Sr2Zr2O3Te3 (P-4m2)

This crystal was built from Pb2Zr2O3S3 (P-4m2; itself made from PbTiO3 by substitution) by replacing S by Te, then replacing Pb by Sr.

The geometry is from rev-vdW-DF2 (VASP, 520 eV cutoff) under symmetry constraints.

Computing times, on virtual CPUs of a shared server
Method | k-points | One run
rev-vdW-DF2 (VASP) | 8×8×3 | 2.8 min on 6 CPUs
One run is the wall time to compute the 10-atom cell from scratch, at fixed geometry with those k-points, plus any analysis of its bands, orbitals and charges, which differs between methods.

A machine-learned potential finds that this structure, once disturbed, distorts and gains at least 70 meV per atom. Spin-orbit coupling is left out of the properties listed below, though the crystal holds Te.

Tetragonal, P-4m2 (No. 115), with a = 4.269 Å, c = 14.206 Å
O 2g (0, 1/2, 0.3822), 1c (1/2, 1/2, 1/2)
Te 2g (1/2, 0, 0.2302), 1b (1/2, 1/2, 0)
Zr 2f (1/2, 1/2, 0.3564)
Sr 1a (0, 0, 0), 1d (0, 0, 1/2)

Zr has 3 O at 2.04 to 2.17 and 2 Te at 2.79 Å.

Method | Band gap (eV) | Formation energy (eV/atom) | Volume per atom (Å³)
rev-vdW-DF2 | 0.23 | −2.026 | 25.88